Zn2CuAl3 (P-3m1)

Zn2CuAl3 was derived from Pd2CuAl3 (P-3m1) by replacing Pd by Zn.

The geometry is from PBEsol (our DFT code, 420 eV cutoff) under symmetry constraints. Values from the hybrid HSE06 (our DFT code), the machine-learned potential MACE-MPA-0 and LDA (VASP) follow a separate relaxation.

Computing times, on virtual CPUs of a shared AMD EPYC server
Method | k-points | One run
PBEsol (our DFT code) | 11×11×7 | 27 s on 1 CPU
LDA (VASP) | 11×11×7 | not given
r2SCAN (our DFT code) | 11×11×7 | 26 s on 1 CPU
HSE06 (our DFT code) | 9×9×6 | 48 s on 4 CPUs
MACE-MPA-0 | n/a | under 1 s on 1 CPU
One run is the wall time to compute the 6-atom cell from scratch, at fixed geometry with those k-points, plus any analysis of its bands, orbitals and charges, which differs between methods.

A machine-learned potential finds that this structure, once disturbed, distorts and gains at least 61 meV per atom. PBEsol: This metal's shear constants change too much with the k-mesh or smearing to give. HSE06 tends to make a metal's bands too wide and its moments too large, so a GGA is often nearer to measurement. The density of states is a broadened average over interpolated bands, and can be 20% or more from the value at the Fermi level itself.

data_Zn2CuAl3
_symmetry_space_group_name_H-M 'P-3m1'
_symmetry_Int_Tables_number 164
_cell_length_a 4.362
_cell_length_b 4.362
_cell_length_c 5.337
_cell_angle_alpha 90
_cell_angle_beta 90
_cell_angle_gamma 120
loop_
_atom_site_label
_atom_site_fract_x
_atom_site_fract_y
_atom_site_fract_z
Al1 0 0 0.5
Al2 0.6667 0.3333 0.1542
Cu1 0 0 0
Zn1 0.3333 0.6667 0.3389

Property | Method and value
Formation energy (eV/atom) | PBEsol gives 0.071, HSE06 gives 0.108, MACE-MPA-0 gives 0.082, LDA gives 0.068
Volume per atom (Å³) | PBEsol gives 14.66, HSE06 gives 15.33, MACE-MPA-0 gives 15.44, LDA gives 14.25
Density of states at E_F (states/eV per atom) | PBEsol gives 0.38, HSE06 gives 0.35, LDA gives 0.37
Highest phonon at Γ (cm⁻¹) | PBEsol gives 264, HSE06 gives 254, MACE-MPA-0 gives 236

It has no band gap in PBEsol, and the states at the Fermi level are mainly Al p and Al s. It has none in HSE06 either. TM in the program VASP has no result, as its relaxation didn't settle in 14 steps.

At 0 K, PBEsol finds it unstable against strain. In PBEsol it is unstable against its elements.